Trigonal Ti2Mo2S5Se3 from first principles

The starting structure is that of MoS2 (P6_3/mmc), with 3/8 of the S replaced by Se and 1/2 of the Mo replaced by Ti in one ordered arrangement.

How was it computed?
We optimised the atoms and lattice with plane-wave r2SCAN+D3(BJ), keeping the symmetry. For comparison we relaxed it with the hybrid HSE06+D3(BJ) and rVV10.

Computing times, on virtual CPUs of a shared AMD EPYC server
Method | k-points | One run
r2SCAN+D3(BJ) | 12×12×2 | 93 s on 1 CPU
rVV10 | 12×12×2 | 58 s on 1 CPU
r2SCAN | 12×12×2 | 76 s on 1 CPU
HSE06+D3(BJ) | 11×11×2 | 71 s on 8 CPUs
One run is the wall time to compute the 12-atom cell from scratch, at fixed geometry with those k-points, plus any analysis of its bands, orbitals and charges, which differs between methods.

The formation energy's elemental references include the S8 molecule. HSE06+D3(BJ): In tests on layered crystals, this functional made a layer's own lattice about 1% too small, and put the layers about 3% too close. HSE06+D3(BJ) tends to make a metal's bands too wide and its moments too large, so a GGA is often nearer to measurement. The density of states is a broadened average over interpolated bands, and can be 20% or more from the value at the Fermi level itself. The k-mesh alone can make changes of about 3% in the density of states, so its trend here is hardly resolved.

Where are the atoms?
Trigonal, P3m1 (No. 156), with a = 3.294 Å, c = 24.880 Å
S 1a (0, 0, 0.1875), 1b (1/3, 2/3, 0.4398), 1b (1/3, 2/3, 0.8131), 1b (1/3, 2/3, 0.9349), 1a (0, 0, 0.5612)
Ti 1b (1/3, 2/3, 0.1291), 1b (1/3, 2/3, 0.6194)
Se 1b (1/3, 2/3, 0.3125), 1a (0, 0, 0.0612), 1a (0, 0, 0.6874)
Mo 1a (0, 0, 0.3797), 1a (0, 0, 0.8740)

What is known of its stability?
At 0 K, r2SCAN+D3(BJ) finds no imaginary vibration at the zone centre.

What does the calculation predict?
Property | r2SCAN+D3(BJ) | HSE06+D3(BJ) | rVV10
Formation energy (eV/atom) | −1.116 | −1.114 | −0.979
Volume per atom (Å³) | 19.48 | 18.17 | 20.16
Bulk modulus (GPa) | n/a | n/a | 49
Density of states within 0.4 eV of E_F (states/eV per atom) | 0.25 | 0.12 | 0.31

It has no band gap in r2SCAN+D3(BJ), and the states at the Fermi level are mainly Ti d. It has none in HSE06+D3(BJ) either.